Computed properties of NaCuMnTe2 (P3m1)

The starting structure is a calculated one, made by putting other elements into a structure from the Materials Project or the Crystallography Open Database and relaxing it with the learned potential PET-OMat.

HSE06: hybrid DFT (VASP), gave the structure
r2SCAN: meta-GGA DFT (VASP), relaxed for itself
PBEsol+U+SOC: plane-wave DFT (VASP; U = 4 eV on Mn d, U = 4 eV on Cu d), at the HSE06 geometry

Computing times, on virtual CPUs of a shared AMD EPYC server
Method | k-points | One run
HSE06 (VASP) | 4×4×2 | not given
r2SCAN (VASP) | 7×7×4 | not given
PBEsol+U+SOC (VASP) | 7×7×4 | not given
SCAN (GPAW) | 7×7×4 | 3 min on 2 CPUs
PBEsol0 (VASP) | 4×4×2 | not given
PBEsol+DMFT (w2dynamics) | 8×8×4 | not given
One run is the wall time to compute the 5-atom cell from scratch, at fixed geometry with those k-points, plus any analysis of its bands, orbitals and charges, which differs between methods. Semilocal runs correct the energies, forces and stresses of HSE06 (VASP) for a coarse k-mesh, and a single run's time leaves them out. DMFT's k-points and times are for primitive cells, which can have fewer atoms, and one run covers its bands and all the iterations of its loop.

The formation energy's elemental references include antiferromagnetic fcc Mn. The HSE06 k-mesh is coarse, which can put its gap about 0.05 eV off. The spins were started parallel, and another order may lie lower.

Property | HSE06 | r2SCAN | PBEsol+U+SOC
Band gap (eV) | 1.69 | 0.75 | 0.72
Formation energy (eV/atom) | −0.693 | −0.609 | n/a
Spin moment per atom (μB) | 1.00 | 1.00 | 1.00
Volume per atom (Å³) | 26.37 | 25.66 | n/a
Harmonic-mean hole mass (m_e) | n/a | 0.37 | n/a

In HSE06 the valence edge is mainly Te p and Cu d; the conduction edge is mainly Mn d. PBEsol in the program VASP disagrees on the formation energy, giving −0.276 eV/atom. The hybrid PBEsol0 in the program VASP disagrees on the band gap, giving 2.32 eV. Dynamical mean-field theory (PBEsol+DMFT in w2dynamics; U = 6 eV and J = 0.76 eV on Mn d; a static U of 2 eV on Te p) describes the paramagnet at 600 K. Such results depend on U and J, and a gap is typically 0.6 eV off. The paramagnet is an insulator, whose gap is set by a wide band with few states. It has a gap of about 1.5 eV and unscreened d moments of up to 4.8 μB.

At 0 K, PBEsol in the program VASP finds no imaginary vibration at the zone centre.

The crystal is trigonal (P3m1). Its primitive cell in extended XYZ format, in Å:
5
Lattice="4.4358 0 0 -2.2179 3.8416 0 0 0 7.7367" pbc="T T T"
Na 0 0 0.066
Mn 2.218 1.281 4.595
Cu 0 2.561 2.772
Te 0 2.561 5.645
Te 2.218 1.281 1.924

Na has 6 Te at 3.16 to 3.35 Å.